Relaxed structures from a DFT study of Hf on Mg's site in MgF2 (P42/mnm)

They can include metastable forms and reference structures, such as a clean host or a free molecule. Learned potentials proposed many of the starting structures, and made any amorphous part.

A periodic cell (F52HfMg25, charge +2), relaxed in r2SCAN:
78
Lattice="9.2388 0 -3.0447 0 4.6194 -9.1341 4.6194 9.2388 0" pbc="T T T"
F 10.178 8.287 -10.662
F 10.151 12.933 -10.662
F 8.329 5.522 -10.641
Mg 6.838 7.009 -10.637
F 8.359 10.08 -10.632
Mg 11.458 11.468 -10.6
F 10.631 6.001 -9.181
F 12.458 12.478 -9.179
Mg 4.639 4.621 -9.136
F 1.409 6.018 -9.137
F 6.027 6.022 -9.145
F 7.853 7.794 -9.146
F 3.231 7.851 -9.14
Mg 9.27 9.163 -9.113
Mg 4.615 9.277 -9.148
F 10.621 10.605 -9.087
F 5.985 10.727 -9.14
F 7.792 12.494 -9.147
Mg 9.244 4.613 -8.969
F 5.539 8.357 -7.656
F 12.964 10.187 -7.668
F 0.912 3.715 -7.609
F 5.519 3.704 -7.614
F 3.692 5.534 -7.64
F 8.303 5.512 -7.554
Mg 6.923 6.937 -7.597
Mg 2.413 7.003 -7.562
F 10.164 8.294 -7.587
F 8.358 10.095 -7.619
F 3.698 10.181 -7.637
Mg 7.032 11.478 -7.605
Mg 11.538 11.557 -7.604
F 3.205 3.238 -6.106
F 7.834 3.19 -6.064
Mg 4.607 4.643 -6.103
F 6.006 6.03 -6.095
F 10.619 5.981 -6.13
F 7.859 7.825 -6.083
Mg 9.256 9.215 -6.075
Mg 4.647 9.267 -6.142
F 10.655 10.622 -6.072
F 6.027 10.671 -6.114
Mg 9.215 4.591 -6.036
F 3.244 7.876 -6.049
Mg 2.326 2.299 -4.573
Mg 6.829 2.381 -4.574
F 5.504 3.764 -4.557
F 3.698 5.565 -4.592
Mg 2.312 6.929 -4.567
Mg 6.941 6.92 -4.581
Mg 11.45 6.854 -4.617
F 5.561 8.344 -4.627
F 12.947 10.145 -4.579
F 8.345 10.153 -4.563
F 0.901 3.668 -4.506
F 10.166 3.676 -4.541
F 8.323 5.499 -4.521
F 10.171 8.322 -4.539
Mg 4.624 9.239 -3.207
F 3.243 3.253 -3.092
Mg 4.591 4.697 -3.065
Hf 9.232 0.005 -3.046
F 1.409 1.375 -2.998
F 6.074 1.361 -3.032
F 7.882 3.124 -3.04
Mg 9.25 4.58 -3.03
F 10.633 6.007 -3.039
F 6.006 6.067 -3.031
F 7.834 7.838 -3.033
F 12.451 7.843 -3.039
F 3.234 7.853 -2.998
Mg 9.225 9.235 -3.042
Mg 2.408 2.39 -1.579
F 3.714 0.925 -1.516
F 5.503 3.777 -1.549
F 3.684 5.57 -1.515
Mg 7.024 6.849 -1.54
F 5.529 8.338 -1.528

A periodic cell (F52HfMg25), relaxed in r2SCAN:
78
Lattice="9.2388 0 -3.0447 0 4.6194 -9.1341 4.6194 9.2388 0" pbc="T T T"
F 8.316 10.124 -10.679
F 10.225 12.984 -10.702
Mg 6.956 6.916 -10.646
F 10.167 8.351 -10.623
Mg 11.516 11.508 -10.615
F 8.43 5.555 -10.508
Mg 4.636 9.222 -9.168
Mg 4.663 4.604 -9.133
F 6.056 6.004 -9.124
F 10.662 6.007 -9.129
F 1.343 6.164 -9.14
F 3.228 7.846 -9.147
F 7.832 7.838 -9.114
Mg 9.192 9.268 -9.116
F 6.082 10.524 -9.141
F 10.619 10.63 -9.11
F 8.177 12.246 -9.145
F 12.368 12.502 -9.092
Hf 4.805 13.729 -9.134
Mg 9.183 4.65 -8.951
F 12.943 10.204 -7.725
Mg 6.941 11.616 -7.684
F 5.559 3.754 -7.558
F 3.717 5.556 -7.629
Mg 6.918 6.946 -7.583
Mg 11.534 6.933 -7.623
Mg 2.354 6.989 -7.579
F 5.504 8.298 -7.637
F 10.122 8.316 -7.622
F 3.703 10.142 -7.643
F 8.322 10.141 -7.564
Mg 11.51 11.562 -7.593
F 8.308 5.554 -7.497
F 0.727 3.605 -7.297
Mg 4.649 9.261 -6.156
F 7.843 3.213 -6.075
F 3.209 3.263 -6.109
Mg 4.617 4.647 -6.082
F 6.012 6.039 -6.061
F 10.625 6.003 -6.106
F 7.84 7.842 -6.061
F 3.235 7.864 -6.072
F 12.376 7.883 -6.132
Mg 9.243 9.229 -6.083
F 6.062 10.625 -6.119
F 10.667 10.61 -6.077
Mg 9.23 4.609 -6.022
F 13.05 10.174 -4.716
Mg 2.327 2.315 -4.609
Mg 6.948 2.297 -4.562
F 5.548 3.704 -4.581
F 3.722 5.553 -4.557
Mg 11.523 6.886 -4.609
F 5.529 8.341 -4.644
F 10.163 8.315 -4.554
F 8.361 10.166 -4.566
F 0.899 3.701 -4.487
F 10.183 3.725 -4.548
F 8.336 5.53 -4.532
Mg 6.933 6.937 -4.538
Mg 4.572 9.284 -3.231
F 1.436 1.399 -3.073
F 3.251 3.235 -3.09
Mg 4.663 4.625 -3.063
F 12.54 7.709 -3.058
F 6.058 1.386 -3.046
F 7.875 3.185 -3.042
Mg 9.245 4.614 -3.018
F 6.057 6.003 -3.031
F 10.644 6.02 -3.045
F 7.84 7.867 -3.028
Mg 9.249 9.248 -3.045
F 5.362 8.237 -1.845
Mg 2.37 2.358 -1.579
F 3.71 5.514 -1.553
F 3.732 0.925 -1.511
F 5.526 3.666 -1.547
Mg 6.939 6.989 -1.464

A periodic cell (F52HfMg25, atomic moments summing to 1.4 μB), relaxed in r2SCAN:
78
Lattice="9.2388 0 -3.0447 0 4.6194 -9.1341 4.6194 9.2388 0" pbc="T T T"
F 8.352 10.125 -10.658
F 10.155 12.944 -10.656
Mg 6.904 6.933 -10.638
F 10.157 8.312 -10.641
Mg 11.52 11.504 -10.594
F 8.248 5.486 -10.474
F 6.03 10.637 -9.172
Hf 0.112 4.61 -9.081
Mg 4.625 4.615 -9.133
F 5.992 6.035 -9.114
F 10.642 6.005 -9.088
F 7.832 7.839 -9.129
F 3.255 7.854 -9.139
Mg 9.235 9.216 -9.122
Mg 4.627 9.251 -9.14
F 10.617 10.612 -9.099
F 7.888 12.413 -9.136
F 12.362 12.479 -9.066
Mg 9.23 4.588 -9.025
F 12.954 10.162 -7.666
F 5.502 3.703 -7.594
F 3.706 5.536 -7.628
F 8.331 5.548 -7.564
Mg 2.302 6.908 -7.622
Mg 6.929 6.932 -7.605
F 5.546 8.335 -7.633
F 10.158 8.325 -7.603
F 3.702 10.126 -7.603
F 8.334 10.134 -7.605
Mg 6.919 11.519 -7.614
Mg 11.523 11.546 -7.582
F 5.283 12.601 -7.347
F 3.2 3.24 -6.113
F 7.819 3.263 -6.095
Mg 4.612 4.632 -6.094
Mg 9.238 4.638 -6.069
F 6.02 6.023 -6.09
F 10.645 6.036 -6.094
F 3.224 7.828 -6.103
F 7.855 7.835 -6.084
Mg 4.631 9.221 -6.117
Mg 9.253 9.231 -6.084
F 6.099 10.537 -6.065
F 10.653 10.628 -6.07
F 8.437 1.044 -4.74
Mg 2.339 2.304 -4.601
Mg 6.948 2.331 -4.57
F 5.547 3.723 -4.579
F 10.207 3.783 -4.599
F 3.735 5.557 -4.569
Mg 2.328 6.943 -4.562
Mg 6.946 6.927 -4.573
Mg 11.541 6.908 -4.566
F 5.53 8.303 -4.604
F 10.181 8.328 -4.558
F 8.377 10.16 -4.567
F 0.917 3.689 -4.509
F 8.331 5.522 -4.546
F 1.471 1.413 -3.086
F 6.053 1.395 -3.051
F 3.277 3.255 -3.116
Mg 4.656 4.651 -3.063
F 7.889 7.827 -3.067
Mg 4.647 9.274 -3.142
F 7.866 3.196 -3.023
Mg 9.264 4.599 -3.043
F 6.058 6.015 -3.048
F 10.637 6.009 -3.028
F 12.464 7.731 -2.976
F 3.232 7.861 -3.033
Mg 9.262 9.241 -3.046
F 5.62 8.347 -1.708
Mg 2.4 2.409 -1.61
F 3.731 0.929 -1.533
F 5.527 3.714 -1.537
F 3.719 5.535 -1.538
Mg 6.991 6.919 -1.541
F 1.365 1.64 -0.182

A periodic cell (F52HfMg25, charge -2), relaxed in r2SCAN:
78
Lattice="9.2388 0 -3.0447 0 4.6194 -9.1341 4.6194 9.2388 0" pbc="T T T"
F 12.305 12.56 -11.868
Mg 6.924 6.886 -10.674
F 8.362 10.209 -10.716
F 8.312 5.517 -10.608
F 10.145 8.399 -10.625
Mg 11.45 11.441 -10.587
F 10.12 12.904 -10.628
F 10.586 6.045 -9.182
F 3.194 7.789 -9.178
Mg 4.625 9.17 -9.158
Mg 4.643 4.61 -9.128
Mg 9.149 4.667 -9.074
F 6.069 5.967 -9.102
F 7.808 7.79 -9.144
Mg 9.09 9.29 -9.136
F 6.357 10.071 -9.09
F 10.594 10.601 -9.057
F 8.033 12.365 -9.092
F 12.4 12.456 -9.092
F 1.337 6.112 -8.999
Mg 11.436 6.89 -7.673
F 9.987 8.259 -7.683
F 12.948 10.18 -7.678
Mg 6.849 11.495 -7.747
F 5.564 3.731 -7.577
F 3.71 5.547 -7.621
Mg 6.918 6.927 -7.583
Mg 2.311 6.996 -7.61
F 5.426 8.19 -7.571
F 3.681 10.092 -7.614
Mg 11.549 11.537 -7.577
F 8.337 5.565 -7.538
F 8.372 10.172 -7.514
F 0.922 3.697 -7.319
F 12.203 8.048 -6.419
F 3.233 3.205 -6.152
F 6.027 10.585 -6.152
F 7.83 3.284 -6.104
Mg 4.594 4.614 -6.102
Mg 9.316 4.615 -6.058
F 6.019 5.991 -6.062
F 10.691 6.024 -6.062
F 3.193 7.83 -6.095
F 7.823 7.835 -6.065
Mg 4.608 9.217 -6.082
Mg 9.284 9.198 -6.076
F 10.672 10.629 -6.062
F 8.445 1.135 -4.653
Mg 2.312 2.329 -4.677
Mg 6.959 2.356 -4.565
F 5.497 3.676 -4.592
F 0.944 3.808 -4.59
F 3.664 5.504 -4.59
F 8.356 5.518 -4.585
Mg 11.89 7.107 -4.641
F 5.537 8.302 -4.595
F 10.207 8.313 -4.561
F 8.342 10.125 -4.562
F 10.151 3.659 -4.549
Mg 6.938 6.899 -4.534
F 1.236 1.586 -3.299
F 6.081 1.35 -3.093
F 3.197 3.161 -3.097
Mg 4.585 4.565 -3.058
Mg 9.276 4.659 -3.05
F 6.04 5.905 -3.09
F 10.701 6.019 -3.083
F 7.859 7.794 -3.063
F 7.822 3.268 -3.02
Mg 4.594 9.165 -3.042
Mg 9.264 9.183 -3.045
F 6.263 9.248 -1.663
Mg 2.233 2.13 -1.609
F 5.467 3.571 -1.581
F 3.89 1.003 -1.535
F 3.657 5.376 -1.541
Mg 6.695 6.973 -1.435
Hf 4.797 8.926 -0.157

A periodic cell (F52HfMg25, charge -2, atomic moments summing to 1.2 μB), relaxed in r2SCAN:
78
Lattice="9.2388 0 -3.0447 0 4.6194 -9.1341 4.6194 9.2388 0" pbc="T T T"
Mg 6.927 6.88 -10.667
F 8.311 10.124 -10.725
F 10.167 12.94 -10.659
F 8.298 5.486 -10.608
F 10.179 8.427 -10.584
Mg 11.515 11.506 -10.6
F 3.21 7.793 -9.167
F 8.126 12.225 -9.174
Hf 4.94 13.63 -9.235
Mg 4.622 4.587 -9.134
Mg 9.158 4.62 -9.104
F 6.071 5.964 -9.101
F 10.591 6.026 -9.148
F 1.148 6.42 -9.079
F 7.819 7.816 -9.133
Mg 4.615 9.162 -9.143
Mg 9.139 9.299 -9.134
F 10.606 10.624 -9.093
F 6.239 10.221 -9.043
F 12.32 12.493 -9.036
F 12.912 10.119 -7.66
Mg 6.888 11.559 -7.724
F 5.528 3.71 -7.559
F 3.765 5.588 -7.616
F 8.332 5.556 -7.569
Mg 2.286 6.947 -7.619
Mg 6.918 6.917 -7.593
Mg 11.493 6.926 -7.641
F 5.451 8.205 -7.577
F 10.075 8.308 -7.642
F 3.691 10.1 -7.61
Mg 11.521 11.515 -7.57
F 8.362 10.157 -7.531
F 5.164 12.536 -7.326
F 3.191 3.25 -6.164
F 12.341 7.927 -6.226
F 7.829 3.255 -6.1
Mg 4.603 4.631 -6.097
Mg 9.283 4.621 -6.094
F 6.039 5.987 -6.062
F 10.656 6.043 -6.078
F 3.207 7.816 -6.089
F 7.838 7.823 -6.077
Mg 4.623 9.219 -6.085
Mg 9.251 9.211 -6.071
F 6.096 10.527 -6.121
F 10.647 10.617 -6.06
F 8.38 1.015 -4.662
Mg 2.314 2.342 -4.678
Mg 6.959 2.325 -4.568
F 5.49 3.656 -4.601
F 10.192 3.75 -4.612
F 0.953 3.82 -4.615
F 3.679 5.51 -4.576
F 8.365 5.515 -4.585
Mg 11.702 6.983 -4.576
F 5.551 8.297 -4.595
F 10.171 8.308 -4.565
F 8.338 10.14 -4.553
Mg 6.956 6.896 -4.538
F 1.182 1.654 -3.338
F 6.074 1.362 -3.093
F 3.212 3.174 -3.104
Mg 4.604 4.568 -3.055
Mg 9.283 4.607 -3.05
F 6.072 5.859 -3.132
F 10.674 6.016 -3.061
F 7.862 7.807 -3.054
F 7.838 3.228 -3.037
Mg 4.696 9.193 -3.029
Mg 9.261 9.211 -3.035
F 12.352 7.871 -2.908
Mg 2.24 2.193 -1.61
F 5.494 3.604 -1.557
F 6.308 9.472 -1.641
F 3.936 1.046 -1.529
F 3.654 5.398 -1.535
Mg 6.744 6.92 -1.473

A periodic cell (F52HfMg25, charge -1, atomic moments summing to 0.7 μB), relaxed in r2SCAN:
78
Lattice="9.2388 0 -3.0447 0 4.6194 -9.1341 4.6194 9.2388 0" pbc="T T T"
Mg 6.918 6.888 -10.661
F 8.321 10.182 -10.675
F 8.291 5.489 -10.583
F 10.156 8.389 -10.631
Mg 11.462 11.469 -10.594
F 10.096 12.894 -10.617
F 10.612 6.03 -9.175
F 3.208 7.799 -9.166
Mg 4.62 9.175 -9.154
Mg 4.617 4.612 -9.127
Mg 9.188 4.639 -9.089
F 6.045 5.978 -9.104
F 7.809 7.819 -9.137
Mg 9.159 9.253 -9.138
F 10.602 10.608 -9.077
F 7.873 12.43 -9.091
F 12.427 12.437 -9.106
F 1.349 6.137 -9.012
F 6.211 10.309 -9.049
F 10.075 8.278 -7.651
F 12.93 10.137 -7.67
F 5.535 3.706 -7.6
F 3.703 5.54 -7.614
F 8.336 5.541 -7.565
Mg 6.926 6.917 -7.595
Mg 11.488 6.894 -7.647
Mg 2.33 6.998 -7.597
F 5.466 8.235 -7.588
F 3.696 10.125 -7.624
F 8.38 10.139 -7.551
Mg 6.945 11.471 -7.641
Mg 11.547 11.531 -7.588
F 0.902 3.619 -7.435
F 12.341 7.921 -6.274
F 3.243 3.207 -6.14
F 7.832 3.251 -6.104
Mg 4.615 4.62 -6.102
Mg 9.294 4.598 -6.072
F 6.024 5.994 -6.078
F 10.668 6.013 -6.069
F 3.214 7.835 -6.079
F 7.842 7.827 -6.082
Mg 4.621 9.226 -6.097
Mg 9.277 9.196 -6.074
F 6.043 10.592 -6.115
F 10.656 10.623 -6.073
F 8.376 1.024 -4.686
Mg 2.333 2.342 -4.644
Mg 6.936 2.342 -4.571
F 5.506 3.68 -4.59
F 0.961 3.801 -4.606
F 3.68 5.5 -4.588
F 8.35 5.507 -4.584
Mg 6.952 6.897 -4.557
Mg 11.725 6.984 -4.599
F 5.558 8.308 -4.604
F 10.19 8.303 -4.563
F 8.339 10.125 -4.562
F 10.152 3.675 -4.548
F 1.228 1.624 -3.284
F 6.072 1.348 -3.082
F 3.221 3.175 -3.08
Mg 4.602 4.578 -3.058
F 6.035 5.929 -3.104
F 10.676 6.015 -3.074
F 7.851 7.794 -3.056
Mg 4.652 9.205 -3.098
F 7.839 3.221 -3.03
Mg 9.245 4.644 -3.041
Mg 9.255 9.191 -3.039
F 12.276 7.941 -2.84
F 6.221 9.276 -1.68
Mg 2.26 2.185 -1.598
F 5.506 3.628 -1.558
F 3.868 0.999 -1.534
F 3.659 5.399 -1.54
Mg 6.711 6.978 -1.482
Hf 4.773 9.005 -0.169

A periodic cell (F52HfMg25, charge +1, atomic moments summing to 0.8 μB), relaxed in r2SCAN:
78
Lattice="9.2388 0 -3.0447 0 4.6194 -9.1341 4.6194 9.2388 0" pbc="T T T"
F 10.145 12.936 -10.655
Mg 6.895 6.952 -10.635
F 10.165 8.313 -10.65
F 8.334 10.122 -10.639
Mg 11.477 11.488 -10.604
F 8.33 5.522 -10.481
Mg 4.628 9.26 -9.153
Hf 0.004 4.622 -9.125
Mg 4.625 4.624 -9.133
F 1.444 6.049 -9.135
F 6.009 6.025 -9.127
F 10.648 6.025 -9.137
F 7.837 7.826 -9.128
F 3.234 7.851 -9.138
Mg 9.238 9.202 -9.115
F 10.611 10.615 -9.101
F 5.997 10.697 -9.141
F 7.804 12.488 -9.142
F 12.438 12.458 -9.136
Mg 9.238 4.617 -8.975
F 12.95 10.175 -7.682
F 5.515 3.708 -7.614
F 3.702 5.539 -7.618
Mg 6.921 6.935 -7.599
Mg 2.381 6.989 -7.567
F 5.534 8.348 -7.644
F 10.152 8.312 -7.6
F 8.329 10.131 -7.614
F 3.699 10.167 -7.638
Mg 6.971 11.531 -7.603
Mg 11.53 11.552 -7.603
F 8.309 5.524 -7.539
F 0.91 3.715 -7.436
F 3.231 3.225 -6.091
F 7.827 3.211 -6.079
Mg 4.621 4.629 -6.092
F 6.012 6.023 -6.091
F 10.622 5.988 -6.116
F 7.851 7.834 -6.088
F 3.241 7.869 -6.064
Mg 9.242 9.228 -6.087
Mg 4.64 9.262 -6.14
F 6.036 10.646 -6.099
F 10.633 10.631 -6.087
Mg 9.223 4.596 -6.039
F 12.955 10.14 -4.743
Mg 2.332 2.305 -4.576
Mg 6.892 2.326 -4.575
F 5.533 3.726 -4.564
F 3.712 5.546 -4.578
Mg 2.312 6.929 -4.567
Mg 6.942 6.922 -4.579
Mg 11.481 6.867 -4.612
F 5.555 8.333 -4.641
F 10.162 8.318 -4.56
F 8.348 10.15 -4.564
F 0.912 3.683 -4.498
F 10.163 3.691 -4.54
F 8.329 5.509 -4.534
Mg 4.626 9.241 -3.208
F 3.251 3.243 -3.077
Mg 4.625 4.655 -3.063
F 7.853 7.833 -3.051
F 1.425 1.399 -3.042
F 6.059 1.369 -3.037
F 7.865 3.161 -3.037
Mg 9.236 4.597 -3.024
F 6.025 6.032 -3.05
F 10.629 6.007 -3.04
F 3.217 7.832 -3.04
F 12.418 7.809 -3.044
Mg 9.238 9.233 -3.046
F 5.53 8.338 -1.697
Mg 2.385 2.37 -1.573
F 3.718 0.922 -1.524
F 5.528 3.736 -1.539
F 3.699 5.545 -1.528
Mg 6.967 6.907 -1.543

A periodic cell (F52HfMg25, atomic moments summing to 1.3 μB), relaxed in r2SCAN:
78
Lattice="9.2388 0 -3.0447 0 4.6194 -9.1341 4.6194 9.2388 0" pbc="T T T"
Mg 6.9 6.913 -10.627
F 10.132 8.305 -10.638
F 8.358 10.148 -10.632
F 8.298 5.523 -10.497
Mg 11.409 11.461 -10.543
F 9.98 12.839 -10.548
F 1.468 5.99 -9.166
Mg 4.568 4.626 -9.096
F 5.99 6 -9.104
F 10.623 6.003 -9.126
F 3.211 7.834 -9.125
F 7.798 7.83 -9.108
Mg 4.614 9.233 -9.134
Mg 9.203 9.189 -9.099
F 6.091 10.548 -9.132
F 12.394 12.445 -9.078
F 7.763 12.483 -9.069
Mg 9.196 4.608 -9.024
F 10.604 10.566 -9.036
F 12.943 10.165 -7.653
F 5.494 3.695 -7.588
F 3.691 5.537 -7.577
Mg 2.306 6.934 -7.596
Mg 6.904 6.918 -7.585
Mg 11.527 6.905 -7.611
F 5.498 8.31 -7.609
F 10.114 8.282 -7.592
F 8.328 10.121 -7.579
F 3.689 10.167 -7.615
Mg 6.929 11.489 -7.585
Mg 11.525 11.545 -7.56
F 8.32 5.539 -7.541
F 0.885 3.634 -7.419
F 3.229 3.197 -6.085
F 7.818 3.248 -6.074
Mg 4.607 4.61 -6.071
F 6.005 6.004 -6.071
F 10.657 6.016 -6.052
F 3.195 7.845 -6.086
F 7.831 7.826 -6.078
Mg 4.602 9.235 -6.109
Mg 9.238 9.216 -6.064
F 6.031 10.599 -6.07
F 10.625 10.634 -6.058
Mg 9.256 4.618 -6.042
F 12.981 10.227 -4.737
Mg 2.329 2.311 -4.575
Mg 6.917 2.332 -4.553
F 3.7 5.519 -4.564
Mg 6.933 6.913 -4.561
Mg 11.62 6.971 -4.552
F 5.54 8.316 -4.62
F 10.173 8.318 -4.574
F 0.92 3.72 -4.522
F 5.529 3.716 -4.547
F 10.153 3.687 -4.536
F 8.316 5.497 -4.541
F 8.343 10.132 -4.536
F 1.387 1.472 -3.096
F 3.241 3.23 -3.062
F 3.228 7.85 -3.135
F 7.912 7.768 -3.082
Mg 4.643 9.247 -3.15
F 6.059 1.353 -3.033
F 7.837 3.198 -3.012
Mg 4.62 4.631 -3.037
Mg 9.241 4.608 -3.028
F 6.011 6.034 -3.02
F 10.66 5.985 -3.042
Mg 9.267 9.19 -3.02
F 12.088 8.034 -2.736
F 5.851 8.567 -1.75
Mg 2.344 2.323 -1.561
F 3.733 0.926 -1.534
F 5.513 3.688 -1.525
F 3.697 5.5 -1.514
Mg 6.964 6.935 -1.518
Hf 4.581 9.074 -0.055

A periodic cell (F52HfMg25, charge -1, atomic moments summing to 0.7 μB), relaxed in r2SCAN:
78
Lattice="9.2388 0 -3.0447 0 4.6194 -9.1341 4.6194 9.2388 0" pbc="T T T"
Mg 6.939 7.023 -10.671
Mg 11.569 11.535 -10.661
F 10.187 12.932 -10.654
F 10.154 8.333 -10.621
F 8.428 10.213 -10.619
F 8.249 5.474 -10.424
F 6.051 10.594 -9.16
Mg 4.632 4.644 -9.148
Mg 9.272 4.564 -9.059
F 6.046 6.034 -9.13
F 3.194 7.848 -9.108
F 7.861 7.875 -9.131
Mg 4.577 9.218 -9.128
Mg 9.298 9.245 -9.126
F 10.684 10.633 -9.12
F 7.858 12.443 -9.14
F 12.507 12.405 -9.104
F 10.661 5.953 -9.033
Mg 2.259 6.796 -7.676
F 12.963 10.098 -7.663
F 5.567 3.691 -7.639
F 3.822 5.543 -7.581
F 8.355 5.512 -7.578
Mg 6.956 6.916 -7.621
F 5.56 8.32 -7.625
F 10.206 8.329 -7.609
F 3.732 10.149 -7.614
F 8.372 10.138 -7.61
Mg 6.953 11.501 -7.635
Mg 11.586 11.529 -7.593
F 5.513 12.886 -7.619
F 3.21 3.215 -6.138
F 7.885 3.232 -6.071
Mg 4.649 4.596 -6.109
Mg 9.304 4.631 -6.079
F 6.086 5.977 -6.088
F 10.674 6.03 -6.109
F 3.231 7.8 -6.125
F 7.886 7.838 -6.109
Mg 4.622 9.204 -6.135
Mg 9.304 9.233 -6.097
F 6.049 10.609 -6.111
F 10.657 10.666 -6.092
F 12.847 9.978 -4.853
F 5.57 8.276 -4.662
Mg 2.373 2.294 -4.585
F 5.454 3.615 -4.644
F 10.212 3.757 -4.603
F 3.755 5.489 -4.574
F 8.402 5.563 -4.586
Mg 2.369 6.904 -4.587
Mg 6.983 6.907 -4.584
Mg 11.597 6.9 -4.574
F 10.207 8.314 -4.583
F 8.4 10.137 -4.588
Mg 7.013 2.379 -4.518
F 0.942 3.666 -4.541
F 8.704 2.241 -3.174
Mg 4.684 9.153 -3.164
F 6.06 10.558 -3.182
F 6.134 1.388 -3.05
F 3.235 3.187 -3.055
F 5.996 6.081 -3.066
F 3.298 7.752 -3.096
F 7.871 7.848 -3.061
Mg 9.321 9.229 -3.065
F 7.259 3.842 -2.972
Mg 9.197 4.522 -3.041
Mg 4.684 4.559 -3.047
F 10.655 5.989 -3.047
F 12.489 7.802 -3.046
F 3.846 0.928 -1.593
Mg 2.29 2.198 -1.489
F 3.741 5.514 -1.545
Mg 6.98 6.891 -1.543
F 5.539 8.256 -1.55
F 5.398 3.62 -1.438
Hf 0.187 0.366 -0.032

A periodic cell (F52HfMg25, charge -2), relaxed in r2SCAN:
78
Lattice="9.2388 0 -3.0447 0 4.6194 -9.1341 4.6194 9.2388 0" pbc="T T T"
Mg 6.986 7.007 -10.7
Mg 11.582 11.55 -10.655
F 10.153 8.368 -10.628
F 8.432 10.231 -10.617
F 10.177 12.933 -10.647
F 8.187 5.426 -10.404
Mg 4.615 4.671 -9.151
F 6.075 10.53 -9.159
Mg 9.308 4.585 -9.102
F 6.041 6.05 -9.134
F 3.168 7.821 -9.113
F 7.872 7.879 -9.135
Mg 4.559 9.17 -9.122
Mg 9.308 9.25 -9.129
F 10.69 10.645 -9.117
F 7.847 12.446 -9.147
F 12.521 12.4 -9.09
F 10.659 5.978 -8.907
F 5.576 3.702 -7.652
Mg 2.189 6.72 -7.68
Mg 6.943 11.491 -7.655
F 8.35 5.509 -7.581
F 3.873 5.58 -7.568
Mg 6.959 6.912 -7.633
F 5.556 8.306 -7.607
F 10.221 8.352 -7.598
F 3.74 10.147 -7.61
F 8.381 10.145 -7.619
F 12.96 10.099 -7.645
Mg 11.599 11.539 -7.589
F 5.46 12.772 -7.618
F 3.224 3.233 -6.177
F 7.887 3.246 -6.068
Mg 4.667 4.608 -6.112
Mg 9.319 4.645 -6.095
F 6.109 5.977 -6.083
F 10.695 6.046 -6.085
F 3.228 7.81 -6.122
F 7.883 7.853 -6.118
Mg 4.627 9.206 -6.11
Mg 9.313 9.242 -6.102
F 6.081 10.585 -6.13
F 10.638 10.69 -6.113
F 12.739 9.951 -4.852
F 5.457 3.604 -4.657
Mg 2.413 2.335 -4.628
F 0.951 3.678 -4.56
F 10.186 3.775 -4.6
F 3.786 5.495 -4.563
F 8.415 5.598 -4.6
Mg 2.411 6.933 -4.56
Mg 6.981 6.923 -4.584
Mg 11.621 6.916 -4.559
F 5.553 8.264 -4.637
F 10.196 8.311 -4.584
F 8.434 10.16 -4.61
Mg 7.028 2.367 -4.517
F 6.099 10.553 -3.351
F 6.098 1.41 -3.06
F 8.605 2.204 -3.12
F 3.233 3.199 -3.06
F 6.001 6.074 -3.08
F 3.321 7.763 -3.077
F 7.861 7.858 -3.057
Mg 4.726 9.207 -3.089
Mg 9.315 9.239 -3.065
F 7.257 3.896 -2.996
Mg 4.703 4.541 -3.038
Mg 9.202 4.54 -3.047
F 10.659 6.002 -3.042
F 12.46 7.827 -3.034
F 3.865 0.947 -1.601
Mg 2.182 2.093 -1.5
F 3.757 5.51 -1.533
Mg 6.961 6.882 -1.542
F 5.455 8.124 -1.501
F 5.42 3.602 -1.435
Hf 0.252 0.374 -0.035

A periodic cell (F52HfMg25, charge -2, atomic moments summing to 1.3 μB), relaxed in r2SCAN:
78
Lattice="9.2388 0 -3.0447 0 4.6194 -9.1341 4.6194 9.2388 0" pbc="T T T"
Mg 7 6.992 -10.716
Mg 11.572 11.549 -10.662
F 10.187 12.942 -10.656
F 10.18 8.372 -10.604
F 8.401 10.188 -10.639
F 8.181 5.4 -10.421
Mg 4.584 4.67 -9.152
F 6.049 10.597 -9.161
Mg 9.269 4.569 -9.079
Hf 0.274 4.983 -9.145
F 6.029 6.041 -9.134
F 3.199 7.867 -9.1
F 7.872 7.863 -9.143
Mg 4.585 9.216 -9.128
Mg 9.288 9.256 -9.13
F 10.671 10.645 -9.117
F 7.943 12.363 -9.139
F 12.495 12.394 -9.082
F 10.663 5.951 -8.985
Mg 2.216 6.764 -7.7
F 12.955 10.104 -7.661
F 5.566 3.709 -7.641
F 8.35 5.514 -7.578
F 3.847 5.581 -7.552
Mg 6.947 6.909 -7.639
F 5.569 8.328 -7.615
F 10.204 8.331 -7.611
F 8.356 10.125 -7.606
F 3.743 10.161 -7.608
Mg 6.947 11.521 -7.639
Mg 11.573 11.537 -7.586
F 5.473 12.806 -7.529
F 3.218 3.219 -6.139
F 7.878 3.245 -6.075
Mg 4.654 4.602 -6.107
Mg 9.306 4.638 -6.086
F 6.098 5.979 -6.082
F 10.682 6.036 -6.104
F 3.231 7.805 -6.124
F 7.883 7.835 -6.118
Mg 4.624 9.209 -6.125
Mg 9.303 9.23 -6.102
F 6.076 10.586 -6.102
F 10.646 10.662 -6.105
F 12.812 10 -4.844
F 5.441 3.577 -4.68
F 5.561 8.28 -4.653
Mg 2.387 2.308 -4.587
F 10.209 3.77 -4.615
F 3.782 5.488 -4.555
F 8.41 5.574 -4.593
Mg 2.387 6.906 -4.583
Mg 6.984 6.917 -4.582
Mg 11.611 6.894 -4.566
F 10.206 8.305 -4.592
F 8.407 10.134 -4.599
Mg 7.048 2.371 -4.505
F 0.939 3.67 -4.541
F 6.069 10.561 -3.224
F 6.107 1.402 -3.072
F 8.653 2.314 -3.089
F 5.995 6.1 -3.079
F 3.281 7.77 -3.093
F 7.892 7.847 -3.072
F 12.49 7.802 -3.051
Mg 4.68 9.182 -3.133
Mg 9.331 9.232 -3.071
F 3.248 3.191 -3.046
F 7.168 3.911 -3.027
Mg 4.75 4.525 -3.044
Mg 9.177 4.471 -3.044
F 10.651 5.986 -3.047
F 3.857 0.948 -1.624
F 3.769 5.512 -1.557
F 5.517 8.219 -1.624
Mg 2.249 2.161 -1.462
Mg 6.977 6.918 -1.544
F 5.427 3.596 -1.411
